Orthorhombic SrCaSnS4 from first principles

This crystal was modelled from Ca2GeS4 (Fddd) by replacing 50% of the Ca by Sr in an ordered pattern, then replacing Ge by Sn.

VASP relaxed the cell in HSE06, with PBE PAW potentials (S, Ca_sv, Sr_sv, Sn_d), a 500 eV cutoff, Gaussian smearing of 0.02 eV, 25% exact exchange screened at 0.2 1/Å, and energies, forces and stresses corrected to twice the k-points along each axis by r2SCAN's change. A copy was also relaxed with r2SCAN (VASP) and the machine-learned potential PET-MAD-S 1.6.

Computing times, on virtual CPUs of a shared Intel Xeon server
Method | k-points | One run
HSE06 (VASP) | 2×2×2 | not given
r2SCAN (VASP) | 4×4×4 | not given
MS-B86bl (VASP) | 4×4×4 | not given
GLLB-SC (GPAW) | 4×4×4 | 17 min on 2 CPUs
HSE12s (VASP) | 2×2×2 | not given
PET-MAD-S 1.6 | n/a | under 1 s on 1 CPU
One run is the wall time to compute the 14-atom cell from scratch, at fixed geometry with those k-points, plus any analysis of its bands, orbitals and charges, which differs between methods. Semilocal runs correct the energies, forces and stresses of HSE06 (VASP) and HSE12s (VASP) for a coarse k-mesh, and a single run's time leaves them out.

The formation energy's elemental references include the S8 molecule. The HSE06 k-mesh is coarse, which can put its gap about 0.05 eV off.

Method | Band gap (eV) | Formation energy (eV/atom) | Volume per atom (Å³) | Bulk modulus (GPa)
HSE06 | 3.22 | −1.475 | 28.20 | n/a
r2SCAN | 2.50 | −1.582 | 28.23 | n/a
PET-MAD-S 1.6 | n/a | −1.610 | 28.13 | 43

In HSE06 the gap is direct; the valence edge is mainly S p; the conduction edge is mainly Sn s and S p.

At 0 K, PET-MAD-S 1.6 finds no imaginary vibration in a supercell of 56 atoms.

The crystal is orthorhombic (Fdd2). Its primitive cell in extended XYZ format, in Å:
14
Lattice="0 6.3971 7.7693 3.9725 0 7.7693 3.9725 6.3971 0" pbc="T T T"
S 5.41 4.855 8.875
S 4.721 11.179 10.36
S 2.735 7.981 9.063
S 7.396 8.053 10.548
S 5.21 7.981 6.475
S 4.521 8.053 12.76
S 2.535 4.855 6.663
S 7.196 11.179 12.948
Ca 1.986 0.659 3.885
Ca 3.972 10.254 7.769
Sr 3.972 2.45 7.769
Sr 1.986 5.649 3.885
Sn 5.959 9.603 11.654
Sn 3.972 6.404 7.769